KFeTe2O6 (P63mc)

The starting structure is that of RbScSe2O6 (P63mc), with Sc replaced by Fe, Rb replaced by K, and Se replaced by Te.

VASP relaxed the atoms and the lattice in PBE+U, with PBE PAW potentials (O, K_sv, Fe_pv, Te), a 520 eV cutoff, Gaussian smearing of 0.05 eV, U = 5.3 eV on Fe d and 5×5×2 k-points along the computed cell's own vectors. r2SCAN was run once at that geometry, with no U, from the same starting spins. The spins are collinear and spin–orbit coupling is left out, so no moment has an orbital part. An atom's moment is the part within a sphere round it, so the atoms' moments needn't add up to the cell's. In a test, such moments on V to Ni lay typically 0.2 to 0.4 μB from measured ordered moments. In a test, a search of spin orders like the one below ended with antiparallel spins for three in four known antiferromagnets, and with parallel ones for seven in eight ferromagnets.

Computing times, on virtual CPUs of a shared server
Method | k-points | Work | Runs | Total CPU time
PBE+U (VASP) | 5×5×2 | 1 cell of 20 atoms, relaxed | 3 | 33 min
r2SCAN (VASP) | 5×5×2 | 1 cell of 20 atoms, fixed geometry | 1 | 31 min
A total includes any relaxation, mostly from another method's geometry, and further runs for band edges, spin states, other properties or references, whose cells and meshes can differ.

A machine-learned potential finds that the relaxed structure, once disturbed, distorts and gains about 8 meV per atom or more. The PBE+U formation energy is against the pure elements, each relaxed by the same method but with no U on Fe. It includes the fitted corrections of Wang et al. (2021) that the Materials Project uses: −0.687 eV for each O and −2.256 eV for each Fe. In a test on known compounds, such values lay typically 0.05 eV per atom from measured enthalpies, and over 0.18 in one case of ten. It doesn't show whether the crystal is stable against other compounds.

The crystal is hexagonal, P63mc (No. 186), with a = 5.759 Å, c = 11.601 Å. These and the sites are of the conventional cell, and the computed one has 20 atoms.

Element | Site | Position | Spin moment in PBE+U (μB) | Spin moment in r2SCAN (μB)
O | 6c | 0.5013, 0.0025, 0.2974 | 0.07 | 0.08
O | 6c | 0.1648, 0.3297, 0.0015 | 0.09 | 0.11
K | 2b | 2/3, 1/3, 0.0808 | 0.00 | 0.00
Fe | 2b | 2/3, 1/3, 0.4002 | 4.32 | 4.16
Te | 2b | 1/3, 2/3, 0.2217 | 0.05 | 0.06
Te | 2a | 0, 0, 0.4174 | 0.02 | 0.02

Net spin moment of the 20-atom cell: PBE+U gives 10.00 μB, r2SCAN gives 10.00 μB
Formation energy: PBE+U gives −1.687 eV/atom
Volume: PBE+U gives 16.66 Å³ per atom

In PBE+U the state given has parallel spins, and a gap at the computed k-points. Its spins started with sizes of 5 μB on Fe. The crystal was first relaxed from a start with parallel spins, and one other pattern of signs was then tried at that geometry. The first state is the one given. The other had antiparallel spins that cancel, and lay within 1 meV per atom of Fe of it, above or below. So small a difference leaves the true order open. The relaxation kept the symmetry of the atoms and their starting spins. Any distortions of under 0.02 Å were then averaged out.